Relaxed structures: TiCo2Al2

One point defect at a time was put into TiCo2Al2: Al vacancy; Al-on-Co antisite; H interstitial. The perfect cell has 25 atoms. Its lattice was held, and the atoms relaxed.

TiCo2Al2 (I4/mmm), spin-polarized, relaxed in r2SCAN:
{"group": "I4/mmm", "cell": {"a": 2.838, "c": 16.581}, "sites": [["Al", "4e", 0, 0, 0.3799], ["Co", "4e", 0, 0, 0.2109], ["Ti", "2a", 0, 0, 0]]}

A neutral Al vacancy in TiCo2Al2 (I4/mmm), 25-atom cell, spin-polarized, relaxed in r2SCAN:
{"group": "I4", "cell": {"a": 6.345, "c": 16.581}, "sites": [["Al", "2a", 0, 0, 0.0201], ["Al", "8c", 0.0996, 0.6995, 0.278], ["Al", "8c", 0.1011, 0.7005, 0.5217], ["Co", "2a", 0, 0, 0.1899], ["Co", "2a", 0, 0, 0.6102], ["Co", "8c", 0.0968, 0.6985, 0.1114], ["Co", "8c", 0.099, 0.7071, 0.6901], ["Ti", "2a", 0, 0, 0.3999], ["Ti", "8c", 0.1, 0.6998, 0.8987]]}

A neutral Al vacancy in TiCo2Al2 (I4/mmm), 25-atom cell, spin-polarized, relaxed in PBEsol:
{"group": "I4", "cell": {"a": 6.155, "c": 17.144}, "sites": [["Al", "2a", 0, 0, 0.0187], ["Al", "8c", 0.0997, 0.7006, 0.5197], ["Al", "8c", 0.1042, 0.6975, 0.2795], ["Co", "2a", 0, 0, 0.192], ["Co", "2a", 0, 0, 0.6094], ["Co", "8c", 0.0983, 0.6999, 0.1094], ["Co", "8c", 0.099, 0.704, 0.6915], ["Ti", "2a", 0, 0, 0.3988], ["Ti", "8c", 0.099, 0.6974, 0.9]]}

A neutral Al-on-Co antisite in TiCo2Al2 (I4/mmm), 25-atom cell, spin-polarized, relaxed in r2SCAN:
{"group": "I4", "cell": {"a": 6.345, "c": 16.581}, "sites": [["Al", "2a", 0, 0, 0.5802], ["Al", "2a", 0, 0, 0.819], ["Al", "2a", 0, 0, 0.9816], ["Al", "8c", 0.1006, 0.7005, 0.3204], ["Al", "8c", 0.1041, 0.6906, 0.0825], ["Co", "2a", 0, 0, 0.4119], ["Co", "8c", 0.1024, 0.694, 0.9076], ["Co", "8c", 0.1045, 0.6982, 0.4902], ["Ti", "2a", 0, 0, 0.2009], ["Ti", "8c", 0.1031, 0.6998, 0.7009]]}

A neutral Al-on-Co antisite in TiCo2Al2 (I4/mmm), 25-atom cell, spin-polarized, relaxed in PBEsol:
{"group": "I4", "cell": {"a": 6.155, "c": 17.144}, "sites": [["Al", "2a", 0, 0, 0.581], ["Al", "2a", 0, 0, 0.8194], ["Al", "2a", 0, 0, 0.978], ["Al", "8c", 0.1018, 0.6953, 0.0831], ["Al", "8c", 0.1022, 0.7007, 0.3198], ["Co", "2a", 0, 0, 0.4095], ["Co", "8c", 0.1009, 0.6999, 0.4928], ["Co", "8c", 0.1038, 0.689, 0.9061], ["Ti", "2a", 0, 0, 0.202], ["Ti", "8c", 0.1032, 0.7, 0.7008]]}

A neutral H interstitial in TiCo2Al2 (I4/mmm), 25-atom cell, spin-polarized, relaxed in r2SCAN:
{"group": "I4/m", "cell": {"a": 6.345, "c": 16.581}, "sites": [["Al", "4e", 0, 0, 0.3759], ["Al", "16i", 0.1005, 0.6998, 0.12], ["Co", "4e", 0, 0, 0.2103], ["Co", "16i", 0.1006, 0.6992, 0.2891], ["H", "2b", 0, 0, 0.5], ["Ti", "2a", 0, 0, 0], ["Ti", "8h", 0.1004, 0.7001, 0.5]]}

A neutral H interstitial in TiCo2Al2 (I4/mmm), 25-atom cell, spin-polarized, relaxed in PBEsol:
{"group": "I4/m", "cell": {"a": 6.155, "c": 17.144}, "sites": [["Al", "4e", 0, 0, 0.3767], ["Al", "16i", 0.1005, 0.7001, 0.1196], ["Co", "4e", 0, 0, 0.2091], ["Co", "16i", 0.1006, 0.6988, 0.2908], ["H", "2b", 0, 0, 0.5], ["Ti", "2a", 0, 0, 0], ["Ti", "8h", 0.1008, 0.6982, 0.5]]}
